Relaxed structures: Sn2GeS2Se4

In Sn2GeS2Se4, every Ge atom was replaced by Si, Ti or Hf. Each began in the structure of Sn2GeS2Se4, and the atoms and the lattice relaxed within its symmetry.

Sn2GeS2Se4 (P3m1), relaxed in vdW-DF3-opt2 (Quantum ESPRESSO):
{"group": "P3m1", "cell": {"a": 3.733, "c": 17.805}, "sites": [["Ge", "1a", 0, 0, 0.3406], ["S", "1b", "1/3", "2/3", 0.4162], ["S", "1b", "1/3", "2/3", 0.746], ["Se", "1b", "1/3", "2/3", 0.0939], ["Se", "1c", "2/3", "1/3", 0.2581], ["Se", "1c", "2/3", "1/3", 0.5712], ["Se", "1c", "2/3", "1/3", 0.9098], ["Sn", "1a", 0, 0, 0.0016], ["Sn", "1a", 0, 0, 0.6627]]}

Sn2GeS2Se4 (P3m1), relaxed in r2SCAN+rVV10 (VASP):
{"group": "P3m1", "cell": {"a": 3.697, "c": 18.318}, "sites": [["Ge", "1a", 0, 0, 0.3397], ["S", "1b", "1/3", "2/3", 0.412], ["S", "1b", "1/3", "2/3", 0.7443], ["Se", "1b", "1/3", "2/3", 0.0892], ["Se", "1c", "2/3", "1/3", 0.2604], ["Se", "1c", "2/3", "1/3", 0.5766], ["Se", "1c", "2/3", "1/3", 0.9127], ["Sn", "1a", 0, 0, 0.0008], ["Sn", "1a", 0, 0, 0.6644]]}

Sn2GeS2Se4 (P3m1), relaxed in HSE06+D3(BJ) (our DFT code):
{"group": "P3m1", "cell": {"a": 3.654, "c": 17.583}, "sites": [["Ge", "1a", 0, 0, 0.3393], ["S", "1b", "1/3", "2/3", 0.4134], ["S", "1b", "1/3", "2/3", 0.7475], ["Se", "1b", "1/3", "2/3", 0.0926], ["Se", "1c", "2/3", "1/3", 0.2578], ["Se", "1c", "2/3", "1/3", 0.574], ["Se", "1c", "2/3", "1/3", 0.9097], ["Sn", "1a", 0, 0, 0.0009], ["Sn", "1a", 0, 0, 0.6649]]}

Sn2GeS2Se4 (P3m1), relaxed in optB88-vdW (CP2K):
{"group": "P3m1", "cell": {"a": 3.802, "c": 17.91}, "sites": [["Ge", "1a", 0, 0, 0.3419], ["S", "1b", "1/3", "2/3", 0.4177], ["S", "1b", "1/3", "2/3", 0.7456], ["Se", "1b", "1/3", "2/3", 0.0923], ["Se", "1c", "2/3", "1/3", 0.259], ["Se", "1c", "2/3", "1/3", 0.5716], ["Se", "1c", "2/3", "1/3", 0.909], ["Sn", "1a", 0, 0, 0.0004], ["Sn", "1a", 0, 0, 0.6625]]}

Sn2SiS2Se4 (P3m1), relaxed in rVV10 (our DFT code):
{"group": "P3m1", "cell": {"a": 3.738, "c": 18.049}, "sites": [["S", "1b", "1/3", "2/3", 0.4094], ["S", "1b", "1/3", "2/3", 0.7467], ["Se", "1b", "1/3", "2/3", 0.0947], ["Se", "1c", "2/3", "1/3", 0.2627], ["Se", "1c", "2/3", "1/3", 0.5715], ["Se", "1c", "2/3", "1/3", 0.9099], ["Si", "1a", 0, 0, 0.3398], ["Sn", "1a", 0, 0, 0.002], ["Sn", "1a", 0, 0, 0.6633]]}

Sn2SiS2Se4 (P3m1), relaxed in vdW-DF3-opt2 (Quantum ESPRESSO):
{"group": "P3m1", "cell": {"a": 3.678, "c": 18.028}, "sites": [["S", "1b", "1/3", "2/3", 0.4095], ["S", "1b", "1/3", "2/3", 0.7463], ["Se", "1b", "1/3", "2/3", 0.0938], ["Se", "1c", "2/3", "1/3", 0.2632], ["Se", "1c", "2/3", "1/3", 0.5719], ["Se", "1c", "2/3", "1/3", 0.9102], ["Si", "1a", 0, 0, 0.3401], ["Sn", "1a", 0, 0, 0.0018], ["Sn", "1a", 0, 0, 0.6632]]}

Sn2SiS2Se4 (P3m1), relaxed in r2SCAN+rVV10 (VASP):
{"group": "P3m1", "cell": {"a": 3.653, "c": 18.402}, "sites": [["S", "1b", "1/3", "2/3", 0.4067], ["S", "1b", "1/3", "2/3", 0.7442], ["Se", "1b", "1/3", "2/3", 0.0904], ["Se", "1c", "2/3", "1/3", 0.265], ["Se", "1c", "2/3", "1/3", 0.5757], ["Se", "1c", "2/3", "1/3", 0.9131], ["Si", "1a", 0, 0, 0.3395], ["Sn", "1a", 0, 0, 0.0016], ["Sn", "1a", 0, 0, 0.6639]]}

Sn2SiS2Se4 (P3m1), relaxed in HSE06+D3(BJ) (our DFT code):
{"group": "P3m1", "cell": {"a": 3.606, "c": 17.662}, "sites": [["S", "1b", "1/3", "2/3", 0.4083], ["S", "1b", "1/3", "2/3", 0.7473], ["Se", "1b", "1/3", "2/3", 0.0939], ["Se", "1c", "2/3", "1/3", 0.2626], ["Se", "1c", "2/3", "1/3", 0.5727], ["Se", "1c", "2/3", "1/3", 0.9101], ["Si", "1a", 0, 0, 0.3392], ["Sn", "1a", 0, 0, 0.0018], ["Sn", "1a", 0, 0, 0.6642]]}

Sn2TiS2Se4 (P3m1), relaxed in r2SCAN+D3(BJ) (our DFT code):
{"group": "P3m1", "cell": {"a": 3.694, "c": 18.192}, "sites": [["S", "1b", "1/3", "2/3", 0.409], ["S", "1b", "1/3", "2/3", 0.7445], ["Se", "1b", "1/3", "2/3", 0.0907], ["Se", "1c", "2/3", "1/3", 0.2588], ["Se", "1c", "2/3", "1/3", 0.5759], ["Se", "1c", "2/3", "1/3", 0.9132], ["Sn", "1a", 0, 0, 0.0019], ["Sn", "1a", 0, 0, 0.6643], ["Ti", "1a", 0, 0, 0.3416]]}

Sn2TiS2Se4 (P3m1), relaxed in rVV10 (our DFT code):
{"group": "P3m1", "cell": {"a": 3.771, "c": 17.986}, "sites": [["S", "1b", "1/3", "2/3", 0.4092], ["S", "1b", "1/3", "2/3", 0.7484], ["Se", "1b", "1/3", "2/3", 0.0937], ["Se", "1c", "2/3", "1/3", 0.2566], ["Se", "1c", "2/3", "1/3", 0.5738], ["Se", "1c", "2/3", "1/3", 0.9094], ["Sn", "1a", 0, 0, 0.0014], ["Sn", "1a", 0, 0, 0.6654], ["Ti", "1a", 0, 0, 0.342]]}

Sn2TiS2Se4 (P3m1), relaxed in vdW-DF3-opt2 (Quantum ESPRESSO):
{"group": "P3m1", "cell": {"a": 3.711, "c": 17.915}, "sites": [["S", "1b", "1/3", "2/3", 0.4095], ["S", "1b", "1/3", "2/3", 0.7479], ["Se", "1b", "1/3", "2/3", 0.0938], ["Se", "1c", "2/3", "1/3", 0.2566], ["Se", "1c", "2/3", "1/3", 0.5736], ["Se", "1c", "2/3", "1/3", 0.9102], ["Sn", "1a", 0, 0, 0.0019], ["Sn", "1a", 0, 0, 0.6649], ["Ti", "1a", 0, 0, 0.3416]]}

Sn2TiS2Se4 (P3m1), relaxed in r2SCAN+rVV10 (VASP):
{"group": "P3m1", "cell": {"a": 3.696, "c": 18.263}, "sites": [["S", "1b", "1/3", "2/3", 0.409], ["S", "1b", "1/3", "2/3", 0.7446], ["Se", "1b", "1/3", "2/3", 0.0903], ["Se", "1c", "2/3", "1/3", 0.2588], ["Se", "1c", "2/3", "1/3", 0.5764], ["Se", "1c", "2/3", "1/3", 0.9132], ["Sn", "1a", 0, 0, 0.0017], ["Sn", "1a", 0, 0, 0.6646], ["Ti", "1a", 0, 0, 0.3414]]}

Sn2TiS2Se4 (P3m1), relaxed in HSE06+D3(BJ) (our DFT code):
{"group": "P3m1", "cell": {"a": 3.646, "c": 17.53}, "sites": [["S", "1b", "1/3", "2/3", 0.4118], ["S", "1b", "1/3", "2/3", 0.7476], ["Se", "1b", "1/3", "2/3", 0.0936], ["Se", "1c", "2/3", "1/3", 0.2558], ["Se", "1c", "2/3", "1/3", 0.5734], ["Se", "1c", "2/3", "1/3", 0.9101], ["Sn", "1a", 0, 0, 0.0017], ["Sn", "1a", 0, 0, 0.6648], ["Ti", "1a", 0, 0, 0.3412]]}

Sn2HfS2Se4 (P3m1), relaxed in rVV10 (our DFT code):
{"group": "P3m1", "cell": {"a": 3.827, "c": 18.185}, "sites": [["Hf", "1a", 0, 0, 0.3405], ["S", "1b", "1/3", "2/3", 0.4149], ["S", "1b", "1/3", "2/3", 0.751], ["Se", "1b", "1/3", "2/3", 0.0871], ["Se", "1c", "2/3", "1/3", 0.2525], ["Se", "1c", "2/3", "1/3", 0.5803], ["Se", "1c", "2/3", "1/3", 0.9069], ["Sn", "1a", 0, 0, 0.6699], ["Sn", "1a", 0, 0, 0.9969]]}

Sn2HfS2Se4 (P3m1), relaxed in vdW-DF3-opt2 (Quantum ESPRESSO):
{"group": "P3m1", "cell": {"a": 3.769, "c": 18.15}, "sites": [["Hf", "1a", 0, 0, 0.3402], ["S", "1b", "1/3", "2/3", 0.415], ["S", "1b", "1/3", "2/3", 0.7505], ["Se", "1b", "1/3", "2/3", 0.0868], ["Se", "1c", "2/3", "1/3", 0.2524], ["Se", "1c", "2/3", "1/3", 0.5806], ["Se", "1c", "2/3", "1/3", 0.9077], ["Sn", "1a", 0, 0, 0.6697], ["Sn", "1a", 0, 0, 0.9971]]}

Sn2HfS2Se4 (P3m1), relaxed in r2SCAN+rVV10 (VASP):
{"group": "P3m1", "cell": {"a": 3.75, "c": 18.43}, "sites": [["Hf", "1a", 0, 0, 0.3402], ["S", "1b", "1/3", "2/3", 0.4137], ["S", "1b", "1/3", "2/3", 0.7466], ["Se", "1b", "1/3", "2/3", 0.0851], ["Se", "1c", "2/3", "1/3", 0.2546], ["Se", "1c", "2/3", "1/3", 0.5819], ["Se", "1c", "2/3", "1/3", 0.9115], ["Sn", "1a", 0, 0, 0.6683], ["Sn", "1a", 0, 0, 0.9982]]}

Sn2HfS2Se4 (P3m1), relaxed in HSE06+D3(BJ) (our DFT code):
{"group": "P3m1", "cell": {"a": 3.71, "c": 17.705}, "sites": [["Hf", "1a", 0, 0, 0.3398], ["S", "1b", "1/3", "2/3", 0.4172], ["S", "1b", "1/3", "2/3", 0.7496], ["Se", "1b", "1/3", "2/3", 0.0877], ["Se", "1c", "2/3", "1/3", 0.2501], ["Se", "1c", "2/3", "1/3", 0.5798], ["Se", "1c", "2/3", "1/3", 0.9086], ["Sn", "1a", 0, 0, 0.669], ["Sn", "1a", 0, 0, 0.9981]]}

Sn2HfS2Se4 (P3m1), relaxed in optB88-vdW (CP2K):
{"group": "P3m1", "cell": {"a": 3.816, "c": 18.249}, "sites": [["Hf", "1a", 0, 0, 0.3417], ["S", "1b", "1/3", "2/3", 0.4146], ["S", "1b", "1/3", "2/3", 0.7494], ["Se", "1b", "1/3", "2/3", 0.0868], ["Se", "1c", "2/3", "1/3", 0.2553], ["Se", "1c", "2/3", "1/3", 0.5792], ["Se", "1c", "2/3", "1/3", 0.9075], ["Sn", "1a", 0, 0, 0.6683], ["Sn", "1a", 0, 0, 0.997]]}

Sn2SiS2Se4 (P3m1), held on the lattice of Sn2GeS2Se4, relaxed in r2SCAN+D3(BJ) (our DFT code):
{"group": "P3m1", "cell": {"a": 3.696, "c": 18.279}, "sites": [["S", "1b", "1/3", "2/3", 0.4063], ["S", "1b", "1/3", "2/3", 0.7436], ["Se", "1b", "1/3", "2/3", 0.0903], ["Se", "1c", "2/3", "1/3", 0.2654], ["Se", "1c", "2/3", "1/3", 0.5758], ["Se", "1c", "2/3", "1/3", 0.9136], ["Si", "1a", 0, 0, 0.3394], ["Sn", "1a", 0, 0, 0.0018], ["Sn", "1a", 0, 0, 0.6637]]}

Sn2SiS2Se4 (P3m1), held on the lattice of Sn2GeS2Se4, relaxed in rVV10 (our DFT code):
{"group": "P3m1", "cell": {"a": 3.801, "c": 17.799}, "sites": [["S", "1b", "1/3", "2/3", 0.4096], ["S", "1b", "1/3", "2/3", 0.7466], ["Se", "1b", "1/3", "2/3", 0.0952], ["Se", "1c", "2/3", "1/3", 0.2628], ["Se", "1c", "2/3", "1/3", 0.571], ["Se", "1c", "2/3", "1/3", 0.9098], ["Si", "1a", 0, 0, 0.3399], ["Sn", "1a", 0, 0, 0.0022], ["Sn", "1a", 0, 0, 0.663]]}

Sn2SiS2Se4 (P3m1), held on the lattice of Sn2GeS2Se4, relaxed in vdW-DF3-opt2 (Quantum ESPRESSO):
{"group": "P3m1", "cell": {"a": 3.732, "c": 17.804}, "sites": [["S", "1b", "1/3", "2/3", 0.4096], ["S", "1b", "1/3", "2/3", 0.7458], ["Se", "1b", "1/3", "2/3", 0.0946], ["Se", "1c", "2/3", "1/3", 0.2633], ["Se", "1c", "2/3", "1/3", 0.5711], ["Se", "1c", "2/3", "1/3", 0.9105], ["Si", "1a", 0, 0, 0.3402], ["Sn", "1a", 0, 0, 0.0023], ["Sn", "1a", 0, 0, 0.6625]]}

Sn2SiS2Se4 (P3m1), held on the lattice of Sn2GeS2Se4, relaxed in r2SCAN+rVV10 (VASP):
{"group": "P3m1", "cell": {"a": 3.697, "c": 18.315}, "sites": [["S", "1b", "1/3", "2/3", 0.4065], ["S", "1b", "1/3", "2/3", 0.7437], ["Se", "1b", "1/3", "2/3", 0.0901], ["Se", "1c", "2/3", "1/3", 0.2654], ["Se", "1c", "2/3", "1/3", 0.576], ["Se", "1c", "2/3", "1/3", 0.9134], ["Si", "1a", 0, 0, 0.3395], ["Sn", "1a", 0, 0, 0.0016], ["Sn", "1a", 0, 0, 0.6638]]}

Sn2SiS2Se4 (P3m1), held on the lattice of Sn2GeS2Se4, relaxed in HSE06+D3(BJ) (our DFT code):
{"group": "P3m1", "cell": {"a": 3.654, "c": 17.582}, "sites": [["S", "1b", "1/3", "2/3", 0.4078], ["S", "1b", "1/3", "2/3", 0.7467], ["Se", "1b", "1/3", "2/3", 0.0936], ["Se", "1c", "2/3", "1/3", 0.263], ["Se", "1c", "2/3", "1/3", 0.5731], ["Se", "1c", "2/3", "1/3", 0.9107], ["Si", "1a", 0, 0, 0.3392], ["Sn", "1a", 0, 0, 0.0019], ["Sn", "1a", 0, 0, 0.6641]]}
